Relaxed structures: TaNb5P6

Biaxial strain was applied to TaNb5P6 in the (100) plane. Positive strain is tensile. Indices refer to the conventional cell of the ordered crystal (Amm2). On the hexagonal axes of the simpler crystal in which Nb and Ta aren't told apart, (100) is of the type {0001}. The atoms and the rest of the lattice relaxed, so that the only stress is the imposed one.

TaNb5P6 (Amm2), relaxed in LDA (SIESTA):
{"group": "Amm2", "cell": {"a": 6.613, "b": 3.274, "c": 17.029}, "sites": [["Nb", "2a", 0, 0, 0.111], ["Nb", "2a", 0, 0, 0.7777], ["Nb", "2b", 0.5, 0, 0.111], ["Nb", "2b", 0.5, 0, 0.4444], ["Nb", "2b", 0.5, 0, 0.778], ["P", "4c", 0.249, 0, 0.889], ["P", "4c", 0.25, 0, 0.5554], ["P", "4c", 0.2503, 0, 0.2222], ["Ta", "2a", 0, 0, 0.4447]]}

TaNb5P6 (Amm2), -1% biaxial strain in the (100) plane, relaxed in r2SCAN (VASP):
{"group": "Amm2", "cell": {"a": 6.69, "b": 3.295, "c": 17.141}, "sites": [["Nb", "2a", 0, 0, 0.2223], ["Nb", "2a", 0, 0, 0.889], ["Nb", "2b", 0.5, 0, 0.2221], ["Nb", "2b", 0.5, 0, 0.5556], ["Nb", "2b", 0.5, 0, 0.8889], ["P", "4c", 0.2494, 0, 0.1111], ["P", "4c", 0.2501, 0, 0.4445], ["P", "4c", 0.2502, 0, 0.7778], ["Ta", "2a", 0, 0, 0.5553]]}

TaNb5P6 (Amm2), -1% biaxial strain in the (100) plane, relaxed in PBEsol (Quantum ESPRESSO):
{"group": "Amm2", "cell": {"a": 6.689, "b": 3.255, "c": 16.927}, "sites": [["Nb", "2a", 0, 0, 0.111], ["Nb", "2a", 0, 0, 0.7777], ["Nb", "2b", 0.5, 0, 0.1112], ["Nb", "2b", 0.5, 0, 0.4444], ["Nb", "2b", 0.5, 0, 0.7778], ["P", "4c", 0.2498, 0, 0.8889], ["P", "4c", 0.2501, 0, 0.2222], ["P", "4c", 0.2503, 0, 0.5556], ["Ta", "2a", 0, 0, 0.4447]]}

TaNb5P6 (Amm2), -1% biaxial strain in the (100) plane, relaxed in LDA (SIESTA):
{"group": "Amm2", "cell": {"a": 6.664, "b": 3.241, "c": 16.859}, "sites": [["Nb", "2a", 0, 0, 0.2223], ["Nb", "2a", 0, 0, 0.889], ["Nb", "2b", 0.5, 0, 0.222], ["Nb", "2b", 0.5, 0, 0.5556], ["Nb", "2b", 0.5, 0, 0.8889], ["P", "4c", 0.249, 0, 0.111], ["P", "4c", 0.25, 0, 0.4446], ["P", "4c", 0.2502, 0, 0.7778], ["Ta", "2a", 0, 0, 0.5553]]}

TaNb5P6 (Amm2), -2% biaxial strain in the (100) plane, relaxed in r2SCAN (VASP):
{"group": "Amm2", "cell": {"a": 6.738, "b": 3.262, "c": 16.968}, "sites": [["Nb", "2a", 0, 0, 0.2223], ["Nb", "2a", 0, 0, 0.889], ["Nb", "2b", 0.5, 0, 0.2221], ["Nb", "2b", 0.5, 0, 0.5556], ["Nb", "2b", 0.5, 0, 0.8889], ["P", "4c", 0.2495, 0, 0.1111], ["P", "4c", 0.2501, 0, 0.4445], ["P", "4c", 0.2501, 0, 0.7778], ["Ta", "2a", 0, 0, 0.5553]]}

TaNb5P6 (Amm2), -2% biaxial strain in the (100) plane, relaxed in PBEsol (Quantum ESPRESSO):
{"group": "Amm2", "cell": {"a": 6.74, "b": 3.222, "c": 16.756}, "sites": [["Nb", "2a", 0, 0, 0.2223], ["Nb", "2a", 0, 0, 0.889], ["Nb", "2b", 0.5, 0, 0.2222], ["Nb", "2b", 0.5, 0, 0.5556], ["Nb", "2b", 0.5, 0, 0.8888], ["P", "4c", 0.2498, 0, 0.1112], ["P", "4c", 0.2501, 0, 0.7778], ["P", "4c", 0.2503, 0, 0.4444], ["Ta", "2a", 0, 0, 0.5553]]}

TaNb5P6 (Amm2), -2% biaxial strain in the (100) plane, relaxed in LDA (SIESTA):
{"group": "Amm2", "cell": {"a": 6.716, "b": 3.209, "c": 16.688}, "sites": [["Nb", "2a", 0, 0, 0.2223], ["Nb", "2a", 0, 0, 0.889], ["Nb", "2b", 0.5, 0, 0.222], ["Nb", "2b", 0.5, 0, 0.5556], ["Nb", "2b", 0.5, 0, 0.8889], ["P", "4c", 0.2491, 0, 0.111], ["P", "4c", 0.25, 0, 0.4446], ["P", "4c", 0.2502, 0, 0.7778], ["Ta", "2a", 0, 0, 0.5553]]}

TaNb5P6 (Amm2), -3% biaxial strain in the (100) plane, relaxed in r2SCAN (VASP):
{"group": "Amm2", "cell": {"a": 6.787, "b": 3.228, "c": 16.795}, "sites": [["Nb", "2a", 0, 0, 0.2223], ["Nb", "2a", 0, 0, 0.889], ["Nb", "2b", 0.5, 0, 0.2221], ["Nb", "2b", 0.5, 0, 0.5556], ["Nb", "2b", 0.5, 0, 0.8889], ["P", "4c", 0.2495, 0, 0.1111], ["P", "4c", 0.2501, 0, 0.7778], ["P", "4c", 0.2502, 0, 0.4445], ["Ta", "2a", 0, 0, 0.5553]]}

TaNb5P6 (Amm2), -3% biaxial strain in the (100) plane, relaxed in PBEsol (Quantum ESPRESSO):
{"group": "Amm2", "cell": {"a": 6.793, "b": 3.189, "c": 16.585}, "sites": [["Nb", "2a", 0, 0, 0.2223], ["Nb", "2a", 0, 0, 0.889], ["Nb", "2b", 0.5, 0, 0.2222], ["Nb", "2b", 0.5, 0, 0.5556], ["Nb", "2b", 0.5, 0, 0.8888], ["P", "4c", 0.2499, 0, 0.1112], ["P", "4c", 0.2501, 0, 0.7778], ["P", "4c", 0.2503, 0, 0.4444], ["Ta", "2a", 0, 0, 0.5553]]}

TaNb5P6 (Amm2), -3% biaxial strain in the (100) plane, relaxed in LDA (SIESTA):
{"group": "Amm2", "cell": {"a": 6.77, "b": 3.176, "c": 16.518}, "sites": [["Nb", "2a", 0, 0, 0.111], ["Nb", "2a", 0, 0, 0.7777], ["Nb", "2b", 0.5, 0, 0.1111], ["Nb", "2b", 0.5, 0, 0.4444], ["Nb", "2b", 0.5, 0, 0.7779], ["P", "4c", 0.2492, 0, 0.889], ["P", "4c", 0.25, 0, 0.5554], ["P", "4c", 0.2502, 0, 0.2222], ["Ta", "2a", 0, 0, 0.4447]]}

TaNb5P6 (Amm2), -3% biaxial strain in the (100) plane, other dimensions held, relaxed in r2SCAN (VASP):
{"group": "Amm2", "cell": {"a": 6.642, "b": 3.228, "c": 16.795}, "sites": [["Nb", "2a", 0, 0, 0.2223], ["Nb", "2a", 0, 0, 0.889], ["Nb", "2b", 0.5, 0, 0.2221], ["Nb", "2b", 0.5, 0, 0.5556], ["Nb", "2b", 0.5, 0, 0.8888], ["P", "4c", 0.2497, 0, 0.1111], ["P", "4c", 0.2501, 0, 0.7778], ["P", "4c", 0.2502, 0, 0.4445], ["Ta", "2a", 0, 0, 0.5553]]}

TaNb5P6 (Amm2), -3% biaxial strain in the (100) plane, other dimensions held, relaxed in PBEsol (Quantum ESPRESSO):
{"group": "Amm2", "cell": {"a": 6.639, "b": 3.189, "c": 16.585}, "sites": [["Nb", "2a", 0, 0, 0.2223], ["Nb", "2a", 0, 0, 0.889], ["Nb", "2b", 0.5, 0, 0.2222], ["Nb", "2b", 0.5, 0, 0.5556], ["Nb", "2b", 0.5, 0, 0.8888], ["P", "4c", 0.25, 0, 0.1112], ["P", "4c", 0.2501, 0, 0.7778], ["P", "4c", 0.2504, 0, 0.4444], ["Ta", "2a", 0, 0, 0.5553]]}

TaNb5P6 (Amm2), -3% biaxial strain in the (100) plane, other dimensions held, relaxed in LDA (SIESTA):
{"group": "Amm2", "cell": {"a": 6.613, "b": 3.176, "c": 16.518}, "sites": [["Nb", "2a", 0, 0, 0.111], ["Nb", "2a", 0, 0, 0.7777], ["Nb", "2b", 0.5, 0, 0.1111], ["Nb", "2b", 0.5, 0, 0.4444], ["Nb", "2b", 0.5, 0, 0.7779], ["P", "4c", 0.2493, 0, 0.889], ["P", "4c", 0.2501, 0, 0.5554], ["P", "4c", 0.2502, 0, 0.2222], ["Ta", "2a", 0, 0, 0.4447]]}
